Relaxed structures: C16H11BrO

Hydrostatic pressure was applied to C16H11BrO. The atoms and the lattice relaxed at each pressure.

C16H11BrO (P21/c), relaxed in r2SCAN+D3(BJ) (our DFT code):
{"group": "P2_1/c", "cell": {"a": 9.074, "b": 7.999, "c": 17.534, "beta": 110.62}, "sites": [["Br", "4e", 0.0291, 0.0207, 0.8548], ["C", "4e", 0.1286, 0.1014, 0.232], ["C", "4e", 0.1979, 0.002, 0.3097], ["C", "4e", 0.2122, 0.1605, 0.4616], ["C", "4e", 0.2149, 0.2475, 0.5293], ["C", "4e", 0.2375, 0.5656, 0.1908], ["C", "4e", 0.2392, 0.65, 0.1234], ["C", "4e", 0.3467, 0.1556, 0.4379], ["C", "4e", 0.3475, 0.0751, 0.3666], ["C", "4e", 0.3524, 0.1669, 0.0778], ["C", "4e", 0.3728, 0.023, 0.7397], ["C", "4e", 0.3765, 0.6541, 0.1023], ["C", "4e", 0.3788, 0.7378, 0.0331], ["C", "4e", 0.484, 0.0694, 0.3463], ["C", "4e", 0.4854, 0.1723, 0.0585], ["C", "4e", 0.4872, 0.2403, 0.4883], ["C", "4e", 0.4925, 0.5222, 0.7784], ["H", "4e", 0.0687, 0.2112, 0.2446], ["H", "4e", 0.1076, 0.0923, 0.4262], ["H", "4e", 0.1113, 0.2498, 0.0465], ["H", "4e", 0.1328, 0.5636, 0.2068], ["H", "4e", 0.1361, 0.7166, 0.0848], ["H", "4e", 0.2181, 0.1453, 0.2089], ["H", "4e", 0.2737, 0.6984, 0.4943], ["H", "4e", 0.3529, 0.0978, 0.1308], ["H", "4e", 0.3689, 0.0932, 0.7919], ["H", "4e", 0.3922, 0.5961, 0.7418], ["H", "4e", 0.4075, 0.61, 0.4041], ["O", "4e", 0.1326, 0.6167, 0.8268]]}

C16H11BrO (P21/c), relaxed in r2SCAN+rVV10 (our DFT code):
{"group": "P2_1/c", "cell": {"a": 9.053, "b": 7.974, "c": 17.483, "beta": 110.61}, "sites": [["Br", "4e", 0.0306, 0.023, 0.8553], ["C", "4e", 0.1278, 0.0995, 0.2317], ["C", "4e", 0.198, 0.5008, 0.8093], ["C", "4e", 0.2118, 0.1583, 0.4616], ["C", "4e", 0.2142, 0.246, 0.5293], ["C", "4e", 0.2365, 0.5646, 0.1915], ["C", "4e", 0.2384, 0.6494, 0.1239], ["C", "4e", 0.3466, 0.1539, 0.4378], ["C", "4e", 0.3477, 0.073, 0.3664], ["C", "4e", 0.3517, 0.1672, 0.0777], ["C", "4e", 0.372, 0.0246, 0.7405], ["C", "4e", 0.3761, 0.6532, 0.1027], ["C", "4e", 0.3785, 0.7375, 0.0334], ["C", "4e", 0.4844, 0.0678, 0.3459], ["C", "4e", 0.4851, 0.1722, 0.0584], ["C", "4e", 0.4872, 0.2397, 0.4882], ["C", "4e", 0.4929, 0.5242, 0.7778], ["H", "4e", 0.0679, 0.2095, 0.2447], ["H", "4e", 0.1071, 0.0891, 0.4262], ["H", "4e", 0.1103, 0.2484, 0.5467], ["H", "4e", 0.1315, 0.5631, 0.2077], ["H", "4e", 0.135, 0.7167, 0.0852], ["H", "4e", 0.2172, 0.1441, 0.2082], ["H", "4e", 0.2732, 0.6978, 0.4946], ["H", "4e", 0.3519, 0.0974, 0.1309], ["H", "4e", 0.368, 0.0951, 0.7929], ["H", "4e", 0.3924, 0.5987, 0.7411], ["H", "4e", 0.4076, 0.6092, 0.4041], ["O", "4e", 0.1331, 0.6205, 0.8265]]}

C16H11BrO (P21/c), at 0.5 GPa, relaxed in rVV10 (our DFT code):
{"group": "P2_1/c", "cell": {"a": 8.982, "b": 7.875, "c": 17.39, "beta": 110.91}, "sites": [["Br", "4e", 0.0382, 0.0231, 0.857], ["C", "4e", 0.1272, 0.1009, 0.2315], ["C", "4e", 0.1974, 0.0005, 0.3106], ["C", "4e", 0.2104, 0.1577, 0.4653], ["C", "4e", 0.2116, 0.2464, 0.5337], ["C", "4e", 0.2289, 0.5757, 0.1883], ["C", "4e", 0.2325, 0.6622, 0.1204], ["C", "4e", 0.3471, 0.1561, 0.4414], ["C", "4e", 0.3489, 0.0755, 0.3688], ["C", "4e", 0.3501, 0.1639, 0.083], ["C", "4e", 0.3639, 0.0197, 0.7374], ["C", "4e", 0.3719, 0.6622, 0.0991], ["C", "4e", 0.3753, 0.7464, 0.0289], ["C", "4e", 0.4856, 0.1667, 0.0638], ["C", "4e", 0.4879, 0.0725, 0.3487], ["C", "4e", 0.4887, 0.2451, 0.4927], ["C", "4e", 0.499, 0.5221, 0.7807], ["H", "4e", 0.0676, 0.2147, 0.2436], ["H", "4e", 0.1052, 0.0854, 0.4295], ["H", "4e", 0.106, 0.2467, 0.5509], ["H", "4e", 0.1226, 0.5772, 0.2046], ["H", "4e", 0.1292, 0.7335, 0.0815], ["H", "4e", 0.2176, 0.1431, 0.2072], ["H", "4e", 0.2692, 0.6866, 0.4894], ["H", "4e", 0.3498, 0.0938, 0.1368], ["H", "4e", 0.3576, 0.0926, 0.7895], ["H", "4e", 0.3991, 0.6015, 0.7441], ["H", "4e", 0.4063, 0.6017, 0.3977], ["O", "4e", 0.1297, 0.6199, 0.8286]]}

C16H11BrO (P21/c), at 0.5 GPa, relaxed in r2SCAN+D3(BJ) (our DFT code):
{"group": "P2_1/c", "cell": {"a": 8.96, "b": 7.874, "c": 17.366, "beta": 110.84}, "sites": [["Br", "4e", 0.0354, 0.0239, 0.8546], ["C", "4e", 0.1277, 0.0982, 0.2323], ["C", "4e", 0.1974, 0.5016, 0.8111], ["C", "4e", 0.2105, 0.1568, 0.4646], ["C", "4e", 0.212, 0.2457, 0.5326], ["C", "4e", 0.2318, 0.5733, 0.1891], ["C", "4e", 0.2349, 0.6592, 0.1214], ["C", "4e", 0.3465, 0.1548, 0.4407], ["C", "4e", 0.3483, 0.0736, 0.3687], ["C", "4e", 0.3499, 0.1645, 0.0812], ["C", "4e", 0.3669, 0.0208, 0.738], ["C", "4e", 0.3737, 0.6597, 0.1], ["C", "4e", 0.3769, 0.7441, 0.0302], ["C", "4e", 0.4847, 0.1677, 0.0619], ["C", "4e", 0.4865, 0.0707, 0.3483], ["C", "4e", 0.4876, 0.2436, 0.4914], ["C", "4e", 0.4968, 0.523, 0.7803], ["H", "4e", 0.0695, 0.2117, 0.2448], ["H", "4e", 0.1057, 0.0851, 0.4291], ["H", "4e", 0.1072, 0.2463, 0.55], ["H", "4e", 0.1262, 0.5746, 0.2055], ["H", "4e", 0.1318, 0.7296, 0.0827], ["H", "4e", 0.2185, 0.1402, 0.2086], ["H", "4e", 0.2713, 0.6891, 0.4912], ["H", "4e", 0.3496, 0.0936, 0.1344], ["H", "4e", 0.3614, 0.0929, 0.79], ["H", "4e", 0.3969, 0.6011, 0.7439], ["H", "4e", 0.4076, 0.6027, 0.4003], ["O", "4e", 0.1307, 0.6212, 0.8287]]}

C16H11BrO (P21/c), at 0.5 GPa, relaxed in r2SCAN+rVV10 (our DFT code):
{"group": "P2_1/c", "cell": {"a": 8.952, "b": 7.876, "c": 17.262, "beta": 110.66}, "sites": [["Br", "4e", 0.0343, 0.0247, 0.8563], ["C", "4e", 0.1274, 0.0975, 0.2316], ["C", "4e", 0.1991, 0.5047, 0.8098], ["C", "4e", 0.2109, 0.1559, 0.4636], ["C", "4e", 0.2119, 0.2458, 0.5316], ["C", "4e", 0.2302, 0.5673, 0.1906], ["C", "4e", 0.233, 0.6536, 0.1225], ["C", "4e", 0.3474, 0.1535, 0.4396], ["C", "4e", 0.3496, 0.0711, 0.3676], ["C", "4e", 0.3497, 0.164, 0.0802], ["C", "4e", 0.3658, 0.0257, 0.7399], ["C", "4e", 0.3722, 0.6558, 0.1011], ["C", "4e", 0.3757, 0.7416, 0.0313], ["C", "4e", 0.485, 0.1679, 0.0609], ["C", "4e", 0.4879, 0.0671, 0.347], ["C", "4e", 0.4884, 0.2423, 0.4904], ["C", "4e", 0.4977, 0.5269, 0.7787], ["H", "4e", 0.0682, 0.2093, 0.2453], ["H", "4e", 0.1061, 0.0839, 0.4279], ["H", "4e", 0.1067, 0.2469, 0.5491], ["H", "4e", 0.1242, 0.5675, 0.2072], ["H", "4e", 0.1295, 0.7235, 0.0836], ["H", "4e", 0.2174, 0.1426, 0.2076], ["H", "4e", 0.2699, 0.6916, 0.4921], ["H", "4e", 0.349, 0.0925, 0.1336], ["H", "4e", 0.3606, 0.0977, 0.7925], ["H", "4e", 0.397, 0.6042, 0.742], ["H", "4e", 0.4073, 0.6028, 0.4011], ["O", "4e", 0.1349, 0.6273, 0.827]]}

C16H11BrO (P21/c), at 1 GPa, relaxed in HSE06+D3 (VASP):
{"group": "P2_1/c", "cell": {"a": 8.942, "b": 7.943, "c": 17.175, "beta": 110.9}, "sites": [["Br", "4e", 0.0348, 0.0223, 0.8566], ["C", "4e", 0.1269, 0.0962, 0.231], ["C", "4e", 0.1994, 0.5047, 0.8097], ["C", "4e", 0.2113, 0.1563, 0.4639], ["C", "4e", 0.2118, 0.2466, 0.5314], ["C", "4e", 0.231, 0.5682, 0.1904], ["C", "4e", 0.234, 0.6553, 0.1228], ["C", "4e", 0.3476, 0.1542, 0.4397], ["C", "4e", 0.3491, 0.1616, 0.0796], ["C", "4e", 0.35, 0.0709, 0.3681], ["C", "4e", 0.366, 0.0265, 0.7391], ["C", "4e", 0.3728, 0.6567, 0.101], ["C", "4e", 0.3766, 0.7433, 0.0315], ["C", "4e", 0.4839, 0.1653, 0.0604], ["C", "4e", 0.4877, 0.244, 0.49], ["C", "4e", 0.4881, 0.0666, 0.3477], ["C", "4e", 0.4981, 0.528, 0.7795], ["H", "4e", 0.0697, 0.2081, 0.2451], ["H", "4e", 0.1069, 0.247, 0.5491], ["H", "4e", 0.1073, 0.0826, 0.4289], ["H", "4e", 0.1255, 0.5689, 0.2072], ["H", "4e", 0.131, 0.7267, 0.0845], ["H", "4e", 0.2178, 0.1393, 0.2073], ["H", "4e", 0.2711, 0.6892, 0.4926], ["H", "4e", 0.3481, 0.0892, 0.1326], ["H", "4e", 0.3606, 0.0992, 0.7914], ["H", "4e", 0.3982, 0.6064, 0.7433], ["H", "4e", 0.409, 0.5991, 0.4019], ["O", "4e", 0.1361, 0.6276, 0.8264]]}

C16H11BrO (P21/c), at 1 GPa, relaxed in rVV10 (our DFT code):
{"group": "P2_1/c", "cell": {"a": 8.911, "b": 7.824, "c": 17.153, "beta": 110.8}, "sites": [["Br", "4e", 0.0396, 0.0259, 0.8584], ["C", "4e", 0.1271, 0.0973, 0.2314], ["C", "4e", 0.198, 0.5047, 0.8111], ["C", "4e", 0.2104, 0.2493, 0.5351], ["C", "4e", 0.2104, 0.1563, 0.467], ["C", "4e", 0.2253, 0.5706, 0.1892], ["C", "4e", 0.2289, 0.6587, 0.1206], ["C", "4e", 0.348, 0.1544, 0.4426], ["C", "4e", 0.3488, 0.1574, 0.0836], ["C", "4e", 0.3504, 0.071, 0.3697], ["C", "4e", 0.3611, 0.0263, 0.7384], ["C", "4e", 0.3691, 0.6593, 0.0988], ["C", "4e", 0.3729, 0.7462, 0.0283], ["C", "4e", 0.4858, 0.1618, 0.0645], ["C", "4e", 0.49, 0.2459, 0.4937], ["C", "4e", 0.4901, 0.0678, 0.349], ["C", "4e", 0.4989, 0.0287, 0.7196], ["H", "4e", 0.0674, 0.2117, 0.2442], ["H", "4e", 0.1041, 0.2498, 0.0526], ["H", "4e", 0.1057, 0.0808, 0.4318], ["H", "4e", 0.1187, 0.5718, 0.206], ["H", "4e", 0.1251, 0.7312, 0.0816], ["H", "4e", 0.2181, 0.1405, 0.2068], ["H", "4e", 0.2663, 0.6854, 0.4888], ["H", "4e", 0.3472, 0.0827, 0.1367], ["H", "4e", 0.3548, 0.1003, 0.791], ["H", "4e", 0.4004, 0.6091, 0.7439], ["H", "4e", 0.406, 0.5942, 0.3975], ["O", "4e", 0.1303, 0.6264, 0.8294]]}

C16H11BrO (P21/c), at 1 GPa, relaxed in r2SCAN+D3(BJ) (our DFT code):
{"group": "P2_1/c", "cell": {"a": 8.88, "b": 7.813, "c": 17.137, "beta": 110.81}, "sites": [["Br", "4e", 0.0375, 0.027, 0.8559], ["C", "4e", 0.1279, 0.0945, 0.2321], ["C", "4e", 0.1982, 0.5065, 0.8117], ["C", "4e", 0.2107, 0.1552, 0.4665], ["C", "4e", 0.2112, 0.2477, 0.5344], ["C", "4e", 0.2276, 0.5703, 0.1895], ["C", "4e", 0.2308, 0.6577, 0.1212], ["C", "4e", 0.3478, 0.1533, 0.4422], ["C", "4e", 0.3492, 0.159, 0.0825], ["C", "4e", 0.35, 0.0698, 0.3698], ["C", "4e", 0.3632, 0.0261, 0.7384], ["C", "4e", 0.3705, 0.6583, 0.0994], ["C", "4e", 0.3741, 0.745, 0.0292], ["C", "4e", 0.4855, 0.1632, 0.0632], ["C", "4e", 0.4891, 0.067, 0.3489], ["C", "4e", 0.4894, 0.2446, 0.4928], ["C", "4e", 0.4996, 0.5287, 0.7805], ["H", "4e", 0.07, 0.2091, 0.2453], ["H", "4e", 0.1053, 0.2487, 0.5519], ["H", "4e", 0.106, 0.0807, 0.4314], ["H", "4e", 0.1214, 0.5718, 0.2064], ["H", "4e", 0.1272, 0.7297, 0.0824], ["H", "4e", 0.2192, 0.1367, 0.2079], ["H", "4e", 0.268, 0.6864, 0.4902], ["H", "4e", 0.3479, 0.0846, 0.1353], ["H", "4e", 0.3574, 0.0996, 0.7908], ["H", "4e", 0.3993, 0.6088, 0.7443], ["H", "4e", 0.4065, 0.5959, 0.3991], ["O", "4e", 0.1309, 0.6271, 0.8297]]}

C16H11BrO (P21/c), at 1 GPa, relaxed in r2SCAN+rVV10 (our DFT code):
{"group": "P2_1/c", "cell": {"a": 8.874, "b": 7.822, "c": 17.046, "beta": 110.77}, "sites": [["Br", "4e", 0.0374, 0.0279, 0.8574], ["C", "4e", 0.1273, 0.0936, 0.2316], ["C", "4e", 0.1996, 0.5095, 0.8106], ["C", "4e", 0.2113, 0.2469, 0.5337], ["C", "4e", 0.2113, 0.1538, 0.4657], ["C", "4e", 0.2259, 0.5656, 0.1906], ["C", "4e", 0.229, 0.6536, 0.1219], ["C", "4e", 0.3487, 0.1519, 0.4413], ["C", "4e", 0.3491, 0.1591, 0.0818], ["C", "4e", 0.3513, 0.0676, 0.369], ["C", "4e", 0.362, 0.0301, 0.7398], ["C", "4e", 0.3692, 0.6554, 0.1002], ["C", "4e", 0.3729, 0.7433, 0.03], ["C", "4e", 0.4858, 0.1633, 0.0625], ["C", "4e", 0.4901, 0.2438, 0.492], ["C", "4e", 0.4904, 0.0641, 0.348], ["C", "4e", 0.4994, 0.032, 0.7208], ["H", "4e", 0.0683, 0.2064, 0.2458], ["H", "4e", 0.1052, 0.2478, 0.5514], ["H", "4e", 0.1066, 0.0788, 0.4304], ["H", "4e", 0.1194, 0.5663, 0.2075], ["H", "4e", 0.1251, 0.7252, 0.0828], ["H", "4e", 0.2179, 0.1385, 0.2071], ["H", "4e", 0.2667, 0.6878, 0.4908], ["H", "4e", 0.3476, 0.0842, 0.1348], ["H", "4e", 0.3565, 0.1035, 0.7927], ["H", "4e", 0.3996, 0.6114, 0.7428], ["H", "4e", 0.4061, 0.5957, 0.3997], ["O", "4e", 0.1349, 0.6329, 0.828]]}

C16H11BrO (P21/c), at 1.5 GPa, relaxed in r2SCAN+rVV10 (our DFT code):
{"group": "P2_1/c", "cell": {"a": 8.804, "b": 7.744, "c": 16.946, "beta": 110.88}, "sites": [["Br", "4e", 0.041, 0.0307, 0.8568], ["C", "4e", 0.1272, 0.091, 0.232], ["C", "4e", 0.1988, 0.5116, 0.8121], ["C", "4e", 0.2096, 0.2481, 0.5359], ["C", "4e", 0.2104, 0.1526, 0.4681], ["C", "4e", 0.2234, 0.5694, 0.1898], ["C", "4e", 0.227, 0.6583, 0.1209], ["C", "4e", 0.3479, 0.1553, 0.0837], ["C", "4e", 0.3486, 0.1516, 0.4434], ["C", "4e", 0.3516, 0.0662, 0.3708], ["C", "4e", 0.3594, 0.0298, 0.7387], ["C", "4e", 0.3677, 0.658, 0.0987], ["C", "4e", 0.3717, 0.7466, 0.0282], ["C", "4e", 0.4858, 0.1595, 0.0646], ["C", "4e", 0.4905, 0.2458, 0.494], ["C", "4e", 0.4915, 0.0641, 0.3495], ["C", "4e", 0.4975, 0.0335, 0.7193], ["H", "4e", 0.0695, 0.2069, 0.2458], ["H", "4e", 0.1027, 0.2487, 0.5537], ["H", "4e", 0.1055, 0.0753, 0.4331], ["H", "4e", 0.1165, 0.5722, 0.2071], ["H", "4e", 0.123, 0.7322, 0.0818], ["H", "4e", 0.219, 0.1336, 0.2073], ["H", "4e", 0.2651, 0.6828, 0.489], ["H", "4e", 0.3458, 0.078, 0.1364], ["H", "4e", 0.3532, 0.1046, 0.7915], ["H", "4e", 0.4018, 0.616, 0.7446], ["H", "4e", 0.4058, 0.5899, 0.3977], ["O", "4e", 0.1317, 0.6339, 0.8304]]}
